Relaxed structures: MgAg2Zn

In MgAg2Zn, one Mg atom in 8 was replaced by Ca, Cd or Pb. All runs used one cell of 32 atoms, in which the atoms and the lattice relaxed.

MgAg2Zn (Fm-3m), relaxed in r2SCAN:
{"group": "Fm-3m", "cell": {"a": 6.421}, "sites": [["Ag", "8c", 0.25, 0.25, 0.25], ["Mg", "4a", 0, 0, 0], ["Zn", "4b", 0, 0, 0.5]]}

MgAg2Zn (Fm-3m), relaxed in r2SCAN+rVV10+SOC:
{"group": "Fm-3m", "cell": {"a": 6.386}, "sites": [["Ag", "8c", 0.25, 0.25, 0.25], ["Mg", "4a", 0, 0, 0], ["Zn", "4b", 0, 0, 0.5]]}

MgAg2Zn (Fm-3m), relaxed in HSE06:
{"group": "Fm-3m", "cell": {"a": 6.485}, "sites": [["Ag", "8c", 0.25, 0.25, 0.25], ["Mg", "4a", 0, 0, 0], ["Zn", "4b", 0, 0, 0.5]]}

Ca substituting for Mg in MgAg2Zn (Fm-3m), 1 in 8, relaxed in r2SCAN:
{"group": "Fm-3m", "cell": {"a": 12.941}, "sites": [["Ag", "32f", 0.1246, 0.1246, 0.3754], ["Ag", "32f", 0.1303, 0.1303, 0.1303], ["Ca", "4a", 0, 0, 0], ["Mg", "4b", 0, 0, 0.5], ["Mg", "24d", 0, 0.25, 0.25], ["Zn", "8c", 0.25, 0.25, 0.25], ["Zn", "24e", 0, 0, 0.2508]]}

Ca substituting for Mg in MgAg2Zn (Fm-3m), 1 in 8, relaxed in PBEsol:
{"group": "Fm-3m", "cell": {"a": 12.846}, "sites": [["Ag", "32f", 0.1246, 0.1246, 0.3754], ["Ag", "32f", 0.1301, 0.1301, 0.1301], ["Ca", "4a", 0, 0, 0], ["Mg", "4b", 0, 0, 0.5], ["Mg", "24d", 0, 0.25, 0.25], ["Zn", "8c", 0.25, 0.25, 0.25], ["Zn", "24e", 0, 0, 0.2503]]}

Ca substituting for Mg in MgAg2Zn (Fm-3m), 1 in 8, relaxed in r2SCAN+rVV10+SOC:
{"group": "Fm-3m", "cell": {"a": 12.868}, "sites": [["Ag", "32f", 0.1246, 0.1246, 0.3754], ["Ag", "32f", 0.1301, 0.1301, 0.1301], ["Ca", "4a", 0, 0, 0], ["Mg", "4b", 0, 0, 0.5], ["Mg", "24d", 0, 0.25, 0.25], ["Zn", "8c", 0.25, 0.25, 0.25], ["Zn", "24e", 0, 0, 0.2508]]}

Ca substituting for Mg in MgAg2Zn (Fm-3m), 1 in 8, relaxed in HSE06:
{"group": "Fm-3m", "cell": {"a": 13.074}, "sites": [["Ag", "32f", 0.1246, 0.1246, 0.3754], ["Ag", "32f", 0.1305, 0.1305, 0.1305], ["Ca", "4a", 0, 0, 0], ["Mg", "4b", 0, 0, 0.5], ["Mg", "24d", 0, 0.25, 0.25], ["Zn", "8c", 0.25, 0.25, 0.25], ["Zn", "24e", 0, 0, 0.2511]]}

Cd substituting for Mg in MgAg2Zn (Fm-3m), 1 in 8, relaxed in r2SCAN:
{"group": "Fm-3m", "cell": {"a": 12.865}, "sites": [["Ag", "32f", 0.1252, 0.1252, 0.3748], ["Ag", "32f", 0.1261, 0.1261, 0.1261], ["Cd", "4a", 0, 0, 0], ["Mg", "4b", 0, 0, 0.5], ["Mg", "24d", 0, 0.25, 0.25], ["Zn", "8c", 0.25, 0.25, 0.25], ["Zn", "24e", 0, 0, 0.2515]]}

Cd substituting for Mg in MgAg2Zn (Fm-3m), 1 in 8, relaxed in PBEsol:
{"group": "Fm-3m", "cell": {"a": 12.774}, "sites": [["Ag", "32f", 0.1252, 0.1252, 0.3748], ["Ag", "32f", 0.126, 0.126, 0.126], ["Cd", "4a", 0, 0, 0], ["Mg", "4b", 0, 0, 0.5], ["Mg", "24d", 0, 0.25, 0.25], ["Zn", "8c", 0.25, 0.25, 0.25], ["Zn", "24e", 0, 0, 0.2512]]}

Cd substituting for Mg in MgAg2Zn (Fm-3m), 1 in 8, relaxed in r2SCAN+rVV10+SOC:
{"group": "Fm-3m", "cell": {"a": 12.793}, "sites": [["Ag", "32f", 0.1252, 0.1252, 0.3748], ["Ag", "32f", 0.1261, 0.1261, 0.1261], ["Cd", "4a", 0, 0, 0], ["Mg", "4b", 0, 0, 0.5], ["Mg", "24d", 0, 0.25, 0.25], ["Zn", "8c", 0.25, 0.25, 0.25], ["Zn", "24e", 0, 0, 0.2513]]}

Cd substituting for Mg in MgAg2Zn (Fm-3m), 1 in 8, relaxed in HSE06:
{"group": "Fm-3m", "cell": {"a": 12.99}, "sites": [["Ag", "32f", 0.1252, 0.1252, 0.3748], ["Ag", "32f", 0.1262, 0.1262, 0.1262], ["Cd", "4a", 0, 0, 0], ["Mg", "4b", 0, 0, 0.5], ["Mg", "24d", 0, 0.25, 0.25], ["Zn", "8c", 0.25, 0.25, 0.25], ["Zn", "24e", 0, 0, 0.2511]]}

Pb substituting for Mg in MgAg2Zn (Fm-3m), 1 in 8, relaxed in r2SCAN:
{"group": "Fm-3m", "cell": {"a": 12.949}, "sites": [["Ag", "32f", 0.1254, 0.1254, 0.3746], ["Ag", "32f", 0.1299, 0.1299, 0.1299], ["Mg", "4b", 0, 0, 0.5], ["Mg", "24d", 0, 0.25, 0.25], ["Pb", "4a", 0, 0, 0], ["Zn", "8c", 0.25, 0.25, 0.25], ["Zn", "24e", 0, 0, 0.2555]]}

Pb substituting for Mg in MgAg2Zn (Fm-3m), 1 in 8, relaxed in PBEsol:
{"group": "Fm-3m", "cell": {"a": 12.854}, "sites": [["Ag", "32f", 0.1254, 0.1254, 0.3746], ["Ag", "32f", 0.1297, 0.1297, 0.1297], ["Mg", "4b", 0, 0, 0.5], ["Mg", "24d", 0, 0.25, 0.25], ["Pb", "4a", 0, 0, 0], ["Zn", "8c", 0.25, 0.25, 0.25], ["Zn", "24e", 0, 0, 0.2549]]}

Pb substituting for Mg in MgAg2Zn (Fm-3m), 1 in 8, relaxed in r2SCAN+rVV10+SOC:
{"group": "Fm-3m", "cell": {"a": 12.873}, "sites": [["Ag", "32f", 0.1254, 0.1254, 0.3746], ["Ag", "32f", 0.1296, 0.1296, 0.1296], ["Mg", "4b", 0, 0, 0.5], ["Mg", "24d", 0, 0.25, 0.25], ["Pb", "4a", 0, 0, 0], ["Zn", "8c", 0.25, 0.25, 0.25], ["Zn", "24e", 0, 0, 0.2552]]}

Pb substituting for Mg in MgAg2Zn (Fm-3m), 1 in 8, relaxed in HSE06:
{"group": "Fm-3m", "cell": {"a": 13.067}, "sites": [["Ag", "32f", 0.1254, 0.1254, 0.3746], ["Ag", "32f", 0.1297, 0.1297, 0.1297], ["Mg", "4b", 0, 0, 0.5], ["Mg", "24d", 0, 0.25, 0.25], ["Pb", "4a", 0, 0, 0], ["Zn", "8c", 0.25, 0.25, 0.25], ["Zn", "24e", 0, 0, 0.2551]]}
